Relaxed structures: NaAlH4

In NaAlH4, every Na atom was replaced by Li or Ag. Each began in the structure of NaAlH4, and the atoms and the lattice relaxed within its symmetry.

NaAlH4 (I41/a), relaxed in PBEsol (GPAW):
{"group": "I4_1/a", "origin": 2, "cell": {"a": 4.917, "c": 10.749}, "sites": [["Al", "4a", 0, 0.25, 0.125], ["H", "16f", 0.1504, 0.0141, 0.2093], ["Na", "4b", 0, 0.25, 0.625]]}

NaAlH4 (I41/a), relaxed in PBEsol+D3(BJ) (VASP):
{"group": "I4_1/a", "origin": 2, "cell": {"a": 4.841, "c": 10.516}, "sites": [["Al", "4a", 0, 0.25, 0.125], ["H", "16f", 0.1548, 0.0133, 0.2108], ["Na", "4b", 0, 0.25, 0.625]]}

NaAlH4 (I41/a), relaxed in r2SCAN (GPAW):
{"group": "I4_1/a", "origin": 2, "cell": {"a": 4.931, "c": 10.965}, "sites": [["Al", "4a", 0, 0.25, 0.125], ["H", "16f", 0.1418, 0.0125, 0.2061], ["Na", "4b", 0, 0.25, 0.625]]}

NaAlH4 (I41/a), relaxed in PBE+D3(BJ) (CP2K):
{"group": "I4_1/a", "origin": 2, "cell": {"a": 4.905, "c": 10.786}, "sites": [["Al", "4a", 0, 0.25, 0.125], ["H", "16f", 0.1473, 0.0138, 0.208], ["Na", "4b", 0, 0.25, 0.625]]}

LiAlH4 (I41/a), relaxed in PBEsol (GPAW):
{"group": "I4_1/a", "origin": 2, "cell": {"a": 4.518, "c": 9.94}, "sites": [["Al", "4a", 0, 0.25, 0.125], ["H", "16f", 0.178, 0.4942, 0.7874], ["Li", "4b", 0, 0.25, 0.625]]}

LiAlH4 (I41/a), relaxed in PBEsol+D3(BJ) (VASP):
{"group": "I4_1/a", "origin": 2, "cell": {"a": 4.423, "c": 9.705}, "sites": [["Al", "4a", 0, 0.25, 0.125], ["H", "16f", 0.183, 0.4909, 0.7861], ["Li", "4b", 0, 0.25, 0.625]]}

LiAlH4 (I41/a), relaxed in r2SCAN (GPAW):
{"group": "I4_1/a", "origin": 2, "cell": {"a": 4.558, "c": 10.196}, "sites": [["Al", "4a", 0, 0.25, 0.125], ["H", "16f", 0.1728, 0.4974, 0.7916], ["Li", "4b", 0, 0.25, 0.625]]}

LiAlH4 (I41/a), relaxed in PBE+D3(BJ) (CP2K):
{"group": "I4_1/a", "origin": 2, "cell": {"a": 4.468, "c": 9.872}, "sites": [["Al", "4a", 0, 0.25, 0.125], ["H", "16f", 0.1788, 0.4931, 0.7884], ["Li", "4b", 0, 0.25, 0.625]]}

AgAlH4 (I41/a), held on the lattice of NaAlH4, relaxed in PBEsol (GPAW):
{"group": "I4_1/a", "origin": 2, "cell": {"a": 4.917, "c": 10.748}, "sites": [["Ag", "4b", 0, 0.25, 0.625], ["Al", "4a", 0, 0.25, 0.125], ["H", "16f", 0.1919, 0.0085, 0.1985]]}

AgAlH4 (I41/a), held on the lattice of NaAlH4, relaxed in PBEsol+D3(BJ) (VASP):
{"group": "I4_1/a", "origin": 2, "cell": {"a": 4.841, "c": 10.515}, "sites": [["Ag", "4b", 0, 0.25, 0.625], ["Al", "4a", 0, 0.25, 0.125], ["H", "16f", 0.1902, 0.007, 0.2019]]}

AgAlH4 (I41/a), held on the lattice of NaAlH4, relaxed in PBE+D3(BJ) (CP2K):
{"group": "I4_1/a", "origin": 2, "cell": {"a": 4.904, "c": 10.791}, "sites": [["Ag", "4b", 0, 0.25, 0.625], ["Al", "4a", 0, 0.25, 0.125], ["H", "16f", 0.1826, 0.0127, 0.2006]]}
